Crystal record: In4AsBi3 (Pmm2)

In4AsBi3 was modelled from Ga4AsSb3 (Pmm2; itself made from GaSb by substitution) by replacing Ga by Al, then replacing Sb by Bi, then replacing Al by In.

The DFT code relaxed the cell in r2SCAN, with the DFT code's soft PAW datasets, plane waves to 500 eV, Gaussian smearing of 0.1 eV. A copy was also relaxed with PBEsol, the machine-learned potential SevenNet-l3i5 and the hybrid HISS.

Computing times, on virtual CPUs of a shared AMD EPYC server
Method | k-points | One run
r2SCAN | 9×5×6 | 3.2 min on 1 CPU
PBEsol | 9×5×6 | 2.2 min on 1 CPU
HSE06 | 9×5×6 | 74 s on 12 CPUs
HISS | 4×2×3 | 1.9 min on 1 CPU
SevenNet-l3i5 | n/a | under 1 s on 1 CPU
One run is the wall time to compute the 8-atom cell from scratch, at fixed geometry with those k-points, plus any analysis of its bands, orbitals and charges, which differs between methods. Semilocal runs correct the energies, forces and stresses of HISS for a coarse k-mesh, and a single run's time leaves them out.

HISS is a doubly range-separated hybrid on PBE, with exact exchange only at middle range.

data_In4AsBi3
_symmetry_space_group_name_H-M 'Pmm2'
_symmetry_Int_Tables_number 25
_cell_length_a 4.656
_cell_length_b 9.334
_cell_length_c 6.588
_cell_angle_alpha 90
_cell_angle_beta 90
_cell_angle_gamma 90
loop_
_atom_site_label
_atom_site_fract_x
_atom_site_fract_y
_atom_site_fract_z
In1 0 0 0.0321
In2 0.5 0.2314 0.488
In3 0 0.5 0.9899
As1 0.5 0 0.2483
Bi1 0 0.24 0.7504
Bi2 0.5 0.5 0.253

At 0 K, r2SCAN finds no imaginary vibration at the zone centre.

Property | Method and value
Formation energy (eV/atom) | r2SCAN gives −0.137, PBEsol gives 0.012, SevenNet-l3i5 gives −0.024
Volume per atom (Å³) | r2SCAN gives 35.79, PBEsol gives 35.25, SevenNet-l3i5 gives 37.41, HISS gives 34.87
Bulk modulus (GPa) | PBEsol gives 39, SevenNet-l3i5 gives 42
Shear modulus (GPa) | PBEsol gives 16, SevenNet-l3i5 gives 11
Debye temperature from elasticity (K) | PBEsol gives 154, SevenNet-l3i5 gives 134

It has no band gap in r2SCAN.